Relaxed structures: Ba5Bi2OTe

In Ba5Bi2OTe, every Te atom was replaced by S or Se. Each began in the structure of Ba5Bi2OTe, and the atoms and the lattice relaxed within its symmetry.

Ba5Bi2OTe (P4/mmm), relaxed in SCAN (VASP):
{"group": "P4/mmm", "cell": {"a": 5.24, "c": 12.862}, "sites": [["Ba", "1a", 0, 0, 0], ["Ba", "2e", 0, 0.5, 0.5], ["Ba", "2h", 0.5, 0.5, 0.2619], ["Bi", "2g", 0, 0, 0.2957], ["O", "1d", 0.5, 0.5, 0.5], ["Te", "1c", 0.5, 0.5, 0]]}

Ba5Bi2OS (P4/mmm), unstable to distortion according to a learned potential, relaxed in PBEsol (VASP):
{"group": "P4/mmm", "cell": {"a": 5.129, "c": 12.316}, "sites": [["Ba", "1a", 0, 0, 0], ["Ba", "2e", 0, 0.5, 0.5], ["Ba", "2h", 0.5, 0.5, 0.2432], ["Bi", "2g", 0, 0, 0.2886], ["O", "1d", 0.5, 0.5, 0.5], ["S", "1c", 0.5, 0.5, 0]]}

Ba5Bi2OS (P4/mmm), unstable to distortion according to a learned potential, relaxed in r2SCAN (VASP):
{"group": "P4/mmm", "cell": {"a": 5.198, "c": 12.487}, "sites": [["Ba", "1a", 0, 0, 0], ["Ba", "2e", 0, 0.5, 0.5], ["Ba", "2h", 0.5, 0.5, 0.2429], ["Bi", "2g", 0, 0, 0.2888], ["O", "1d", 0.5, 0.5, 0.5], ["S", "1c", 0.5, 0.5, 0]]}

Ba5Bi2OS (P4/mmm), unstable to distortion according to a learned potential, relaxed in SCAN (VASP):
{"group": "P4/mmm", "cell": {"a": 5.182, "c": 12.452}, "sites": [["Ba", "1a", 0, 0, 0], ["Ba", "2e", 0, 0.5, 0.5], ["Ba", "2h", 0.5, 0.5, 0.243], ["Bi", "2g", 0, 0, 0.2889], ["O", "1d", 0.5, 0.5, 0.5], ["S", "1c", 0.5, 0.5, 0]]}

Ba5Bi2OSe (P4/mmm), relaxed in HSE06 (VASP):
{"group": "P4/mmm", "cell": {"a": 5.199, "c": 12.621}, "sites": [["Ba", "1a", 0, 0, 0], ["Ba", "2e", 0, 0.5, 0.5], ["Ba", "2h", 0.5, 0.5, 0.2489], ["Bi", "2g", 0, 0, 0.291], ["O", "1d", 0.5, 0.5, 0.5], ["Se", "1c", 0.5, 0.5, 0]]}

Ba5Bi2OSe (P4/mmm), relaxed in PBEsol (VASP):
{"group": "P4/mmm", "cell": {"a": 5.143, "c": 12.455}, "sites": [["Ba", "1a", 0, 0, 0], ["Ba", "2e", 0, 0.5, 0.5], ["Ba", "2h", 0.5, 0.5, 0.2501], ["Bi", "2g", 0, 0, 0.2905], ["O", "1d", 0.5, 0.5, 0.5], ["Se", "1c", 0.5, 0.5, 0]]}

Ba5Bi2OSe (P4/mmm), relaxed in SCAN (VASP):
{"group": "P4/mmm", "cell": {"a": 5.198, "c": 12.6}, "sites": [["Ba", "1a", 0, 0, 0], ["Ba", "2e", 0, 0.5, 0.5], ["Ba", "2h", 0.5, 0.5, 0.2501], ["Bi", "2g", 0, 0, 0.2912], ["O", "1d", 0.5, 0.5, 0.5], ["Se", "1c", 0.5, 0.5, 0]]}

Ba5Bi2OSe (P4/mmm), held on the lattice of Ba5Bi2OTe, relaxed in HSE06 (VASP):
{"group": "P4/mmm", "cell": {"a": 5.238, "c": 12.891}, "sites": [["Ba", "1a", 0, 0, 0], ["Ba", "2e", 0, 0.5, 0.5], ["Ba", "2h", 0.5, 0.5, 0.2477], ["Bi", "2g", 0, 0, 0.2919], ["O", "1d", 0.5, 0.5, 0.5], ["Se", "1c", 0.5, 0.5, 0]]}

Ba5Bi2OSe (P4/mmm), held on the lattice of Ba5Bi2OTe, relaxed in PBEsol (VASP):
{"group": "P4/mmm", "cell": {"a": 5.18, "c": 12.7}, "sites": [["Ba", "1a", 0, 0, 0], ["Ba", "2e", 0, 0.5, 0.5], ["Ba", "2h", 0.5, 0.5, 0.2489], ["Bi", "2g", 0, 0, 0.2915], ["O", "1d", 0.5, 0.5, 0.5], ["Se", "1c", 0.5, 0.5, 0]]}

Ba5Bi2OSe (P4/mmm), held on the lattice of Ba5Bi2OTe, relaxed in r2SCAN (VASP):
{"group": "P4/mmm", "cell": {"a": 5.253, "c": 12.896}, "sites": [["Ba", "1a", 0, 0, 0], ["Ba", "2e", 0, 0.5, 0.5], ["Ba", "2h", 0.5, 0.5, 0.2485], ["Bi", "2g", 0, 0, 0.2919], ["O", "1d", 0.5, 0.5, 0.5], ["Se", "1c", 0.5, 0.5, 0]]}

Ba5Bi2OSe (P4/mmm), held on the lattice of Ba5Bi2OTe, relaxed in SCAN (VASP):
{"group": "P4/mmm", "cell": {"a": 5.24, "c": 12.864}, "sites": [["Ba", "1a", 0, 0, 0], ["Ba", "2e", 0, 0.5, 0.5], ["Ba", "2h", 0.5, 0.5, 0.2493], ["Bi", "2g", 0, 0, 0.2923], ["O", "1d", 0.5, 0.5, 0.5], ["Se", "1c", 0.5, 0.5, 0]]}
